Relaxed structures: Cu

In pure Cu, one Cu atom in 27 was replaced by Li, Zn or Au. All runs used one cell of 27 atoms, in which the atoms and the lattice relaxed.

Li substituting for Cu in Cu (Fm-3m), 1 in 27, relaxed in PBE (VASP):
{"group": "Fm-3m", "cell": {"a": 10.901}, "sites": [["Cu", "24e", 0, 0, 0.3327], ["Cu", "32f", 0.1668, 0.1668, 0.3332], ["Cu", "48h", 0, 0.1668, 0.1668], ["Li", "4a", 0, 0, 0]]}
